Relaxed structures: Ba2ScTaO6

In Ba2ScTaO6, every Ba atom was replaced by Ca, Sn or Pb. Each began in the structure of Ba2ScTaO6, and the atoms and the lattice relaxed within its symmetry.

Ca2ScTaO6 (P4/mmm), unstable to distortion according to a learned potential, relaxed in PBEsol (VASP):
{"group": "P4/mmm", "cell": {"a": 3.987, "c": 8.06}, "sites": [["Ca", "2h", 0.5, 0.5, 0.2918], ["O", "2e", 0, 0.5, 0.5], ["O", "2f", 0, 0.5, 0], ["O", "2g", 0, 0, 0.2415], ["Sc", "1b", 0, 0, 0.5], ["Ta", "1a", 0, 0, 0]]}

Sn2ScTaO6 (P4/mmm), unstable to distortion according to a learned potential, relaxed in PBEsol (VASP):
{"group": "P4/mmm", "cell": {"a": 4.022, "c": 8.127}, "sites": [["O", "2e", 0, 0.5, 0.5], ["O", "2f", 0, 0.5, 0], ["O", "2g", 0, 0, 0.2418], ["Sc", "1b", 0, 0, 0.5], ["Sn", "2h", 0.5, 0.5, 0.2845], ["Ta", "1a", 0, 0, 0]]}

Pb2ScTaO6 (P4/mmm), unstable to distortion according to a learned potential, relaxed in LDA (SIESTA):
{"group": "P4/mmm", "cell": {"a": 4.005, "c": 8.086}, "sites": [["O", "2e", 0, 0.5, 0.5], ["O", "2f", 0, 0.5, 0], ["O", "2g", 0, 0, 0.2404], ["Pb", "2h", 0.5, 0.5, 0.2788], ["Sc", "1b", 0, 0, 0.5], ["Ta", "1a", 0, 0, 0]]}

Pb2ScTaO6 (P4/mmm), held on the lattice of Ba2ScTaO6, relaxed in PBEsol (VASP):
{"group": "P4/mmm", "cell": {"a": 4.085, "c": 8.278}, "sites": [["O", "2e", 0, 0.5, 0.5], ["O", "2f", 0, 0.5, 0], ["O", "2g", 0, 0, 0.2387], ["Pb", "2h", 0.5, 0.5, 0.2813], ["Sc", "1b", 0, 0, 0.5], ["Ta", "1a", 0, 0, 0]]}
